Relaxed structures: Co3Cu

Films of Co3Cu with (11-20) faces were cut to different thicknesses. Each has the bulk's composition, and bare surfaces. Indices refer to the conventional cell of the ordered crystal (R-3m). On the cubic axes of the simpler crystal in which Co and Cu aren't told apart, (11-20) is of the type {110}. The in-plane lattice was held at the bulk's, and all atoms relaxed.

Co3Cu (R-3m), spin-polarized, relaxed in r2SCAN:
{"group": "R-3m", "cell": {"a": 2.479, "c": 24.697}, "sites": [["Co", "3a", 0, 0, 0], ["Co", "6c", 0, 0, 0.252], ["Cu", "3b", 0, 0, 0.5]]}

Co3Cu (R-3m), spin-polarized, relaxed in PBEsol:
{"group": "R-3m", "cell": {"a": 2.46, "c": 24.347}, "sites": [["Co", "3a", 0, 0, 0], ["Co", "6c", 0, 0, 0.2524], ["Cu", "3b", 0, 0, 0.5]]}

The (11-20) surface of Co3Cu (R-3m), 3.7 Å film, spin-polarized, relaxed in r2SCAN:
12
Lattice="8.3563 0.0078 0 -0.7395 4.23 0 0 0 15.4583" pbc="T T F"
Cu 4.178 0.004 6.513
Co 1.831 1.02 6.612
Co -0.37 2.115 6.625
Co 5.786 3.217 6.612
Co 0 0 7.729
Co 6.072 1.113 7.729
Cu 3.808 2.119 7.729
Co 1.545 3.125 7.729
Co 1.831 1.02 8.846
Co -0.37 2.115 8.833
Co 5.786 3.217 8.846
Cu 4.178 0.004 8.945

The (11-20) surface of Co3Cu (R-3m), 3.7 Å film, spin-polarized, relaxed in PBEsol:
12
Lattice="8.239 -0.0013 0 -0.7337 4.1967 0 0 0 15.4583" pbc="T T F"
Cu 4.119 -0.001 6.516
Co 1.818 1.054 6.624
Co -0.367 2.098 6.604
Co 5.688 3.141 6.624
Co 0 0 7.729
Co 6.046 1.074 7.729
Cu 3.753 2.098 7.729
Co 1.459 3.122 7.729
Co 1.818 1.054 8.835
Co 5.688 3.141 8.835
Cu 4.119 -0.001 8.942
Co -0.367 2.098 8.854

The (11-20) surface of Co3Cu (R-3m), 4.9 Å film, spin-polarized, relaxed in r2SCAN:
16
Lattice="8.3563 0.0078 0 -0.7395 4.23 0 0 0 16.6875" pbc="T T F"
Cu 4.178 0.004 6.53
Co 1.839 1.078 6.649
Co 5.778 3.16 6.649
Co -0.37 2.115 6.651
Co 0 0 7.699
Co 6.13 1.046 7.654
Cu 3.808 2.119 7.656
Co 1.487 3.191 7.654
Cu 4.178 0.004 9.032
Co 1.857 1.076 9.034
Co -0.37 2.115 8.988
Co 5.76 3.161 9.034
Co 0 0 10.036
Co 6.147 1.045 10.039
Co 1.469 3.193 10.039
Cu 3.808 2.119 10.157

The (11-20) surface of Co3Cu (R-3m), 4.9 Å film, spin-polarized, relaxed in PBEsol:
16
Lattice="8.239 -0.0013 0 -0.7337 4.1967 0 0 0 16.6875" pbc="T T F"
Cu 4.119 -0.001 6.52
Co -0.367 2.098 6.644
Co 1.81 1.059 6.656
Co 5.696 3.136 6.656
Co 0 0 7.685
Co 6.041 1.041 7.678
Cu 3.753 2.098 7.666
Co 1.464 3.154 7.678
Cu 4.119 -0.001 9.021
Co 1.831 1.056 9.009
Co -0.367 2.098 9.002
Co 5.674 3.139 9.009
Co 0 0 10.043
Co 6.063 1.038 10.032
Co 1.443 3.157 10.032
Cu 3.753 2.098 10.167

The (11-20) surface of Co3Cu (R-3m), 6.1 Å film, spin-polarized, relaxed in r2SCAN:
20
Lattice="8.3563 0.0078 0 -0.7395 4.23 0 0 0 17.9167" pbc="T T F"
Cu 4.178 0.004 6.511
Co 1.831 1.055 6.621
Co -0.37 2.115 6.637
Co 5.786 3.183 6.621
Co 0 0 7.72
Co 6.134 1.066 7.684
Cu 3.808 2.119 7.658
Co 1.483 3.171 7.684
Cu 4.178 0.004 8.958
Co 1.858 1.088 8.958
Co -0.37 2.115 8.958
Co 5.759 3.149 8.958
Co 0 0 10.196
Co 6.134 1.066 10.232
Co 1.483 3.171 10.232
Cu 3.808 2.119 10.258
Co 1.831 1.055 11.295
Co -0.37 2.115 11.279
Co 5.786 3.183 11.295
Cu 4.178 0.004 11.406

The (11-20) surface of Co3Cu (R-3m), 6.1 Å film, spin-polarized, relaxed in PBEsol:
20
Lattice="8.239 -0.0013 0 -0.7337 4.1967 0 0 0 17.9167" pbc="T T F"
Cu 4.119 -0.001 6.503
Co 1.811 1.045 6.636
Co -0.367 2.098 6.617
Co 5.694 3.15 6.636
Co 0 0 7.7
Co 6.051 1.059 7.693
Cu 3.753 2.098 7.662
Co 1.455 3.136 7.693
Cu 4.119 -0.001 8.958
Co 1.83 1.067 8.958
Co -0.367 2.098 8.958
Co 5.675 3.128 8.958
Co 0 0 10.216
Co 6.051 1.059 10.223
Co 1.455 3.136 10.223
Cu 3.753 2.098 10.254
Co 1.811 1.045 11.281
Co -0.367 2.098 11.299
Co 5.694 3.15 11.281
Cu 4.119 -0.001 11.413

The (11-20) surface of Co3Cu (R-3m), 7.4 Å film, spin-polarized, relaxed in r2SCAN:
24
Lattice="8.3563 0.0078 0 -0.7395 4.23 0 0 0 19.1459" pbc="T T F"
Cu 4.178 0.004 6.508
Co 1.835 1.047 6.632
Co -0.37 2.115 6.643
Co 5.782 3.191 6.632
Cu 3.808 2.119 7.644
Co 0 0 7.715
Co 6.131 1.074 7.662
Co 1.486 3.164 7.662
Cu 4.178 0.004 8.957
Co 1.852 1.071 8.982
Co -0.37 2.115 8.97
Co 5.765 3.167 8.982
Co 0 0 10.176
Co 6.134 1.052 10.164
Cu 3.808 2.119 10.189
Co 1.483 3.186 10.164
Co -0.37 2.115 11.431
Cu 4.178 0.004 11.502
Co 1.856 1.049 11.484
Co 5.761 3.189 11.484
Co 0 0 12.503
Co 6.151 1.076 12.514
Co 1.465 3.162 12.514
Cu 3.808 2.119 12.638

The (11-20) surface of Co3Cu (R-3m), 7.4 Å film, spin-polarized, relaxed in PBEsol:
24
Lattice="8.239 -0.0013 0 -0.7337 4.1967 0 0 0 19.1459" pbc="T T F"
Cu 4.119 -0.001 6.505
Co -0.367 2.098 6.629
Co 1.811 1.047 6.655
Co 5.694 3.148 6.655
Co 0 0 7.692
Co 6.042 1.061 7.684
Cu 3.753 2.098 7.664
Co 1.463 3.134 7.684
Cu 4.119 -0.001 8.957
Co 1.819 1.053 8.978
Co -0.367 2.098 8.959
Co 5.686 3.142 8.978
Co 0 0 10.187
Co 6.053 1.044 10.167
Cu 3.753 2.098 10.189
Co 1.452 3.151 10.167
Cu 4.119 -0.001 11.482
Co 1.83 1.036 11.462
Co -0.367 2.098 11.454
Co 5.675 3.16 11.462
Co 0 0 12.517
Co 6.061 1.05 12.491
Co 1.444 3.145 12.491
Cu 3.753 2.098 12.641
